Ca2CdI5Br (Cm)

This crystal was derived from Ca2CdI6 (C2/m) by replacing 16.7% of the I by Br in an ordered pattern.

Method
Our DFT code relaxed the cell in r2SCAN+D3(BJ), with our DFT code's soft PAW datasets, plane waves to 500 eV, Gaussian smearing of 0.02 eV. A copy was also relaxed with the hybrid HSE06+D3(BJ) (our DFT code) and rVV10 (our DFT code).

Computing times, on virtual CPUs of a shared AMD EPYC server
Method | k-points | One run
r2SCAN+D3(BJ) (our DFT code) | 6×6×3 | 2.7 min on 1 CPU
rVV10 (our DFT code) | 6×6×3 | 97 s on 1 CPU
GLLB-SC (GPAW) | 6×6×3 | not given
HLE17 (VASP) | 6×6×3 | not given
HSE06+D3(BJ) (our DFT code) | 4×4×2 | 1.8 min on 2 CPUs
One run is the wall time to compute the 9-atom cell from scratch, at fixed geometry with those k-points, plus any analysis of its bands, orbitals and charges, which differs between methods. Semilocal runs correct the energies, forces and stresses of HSE06+D3(BJ) (our DFT code) for a coarse k-mesh, and a single run's time leaves them out.

Spin-orbit coupling is left out of the properties listed below, though the crystal holds I. The formation energy's elemental references include the Br2 molecule and the I2 molecule. HSE06+D3(BJ) (our DFT code): In tests on layered crystals, this functional made a layer's own lattice about 1% too small, and put the layers about 3% too close. The HSE06+D3(BJ) k-mesh is coarse, which can put its gap about 0.05 eV off.

Properties
Property | Method and value
Band gap (eV) | r2SCAN+D3(BJ) gives 3.06, HSE06+D3(BJ) gives 3.48, rVV10 gives 2.08
Formation energy (eV/atom) | r2SCAN+D3(BJ) gives −1.778, HSE06+D3(BJ) gives −1.803, rVV10 gives −1.675
Volume per atom (Å³) | r2SCAN+D3(BJ) gives 38.08, HSE06+D3(BJ) gives 35.86, rVV10 gives 37.86
Bulk modulus (GPa) | HSE06+D3(BJ) gives 18, rVV10 gives 17

In r2SCAN+D3(BJ) the gap is nearly direct; the valence edge is mainly I p; the conduction edge is mainly Cd s and I p.

Stability
At 0 K, r2SCAN+D3(BJ) finds no imaginary vibration at the zone centre.

Structure
The crystal is monoclinic (Cm). Its primitive cell in extended XYZ format, in Å:
9
Lattice="0 -4.3447 0 -7.8484 2.1723 -0.481 3.2194 0 -9.8533" pbc="T T T"
Ca -1.582 -2.172 -3.403
Ca -3.204 0 -6.925
Cd -7.811 -2.172 -0.484
Br -5.036 -2.172 -7.482
I 0.581 0 -2.961
I -0.986 -2.172 -6.461
I -3.756 0 -3.848
I -2.023 -2.172 -0.279
I -2.548 0 -9.974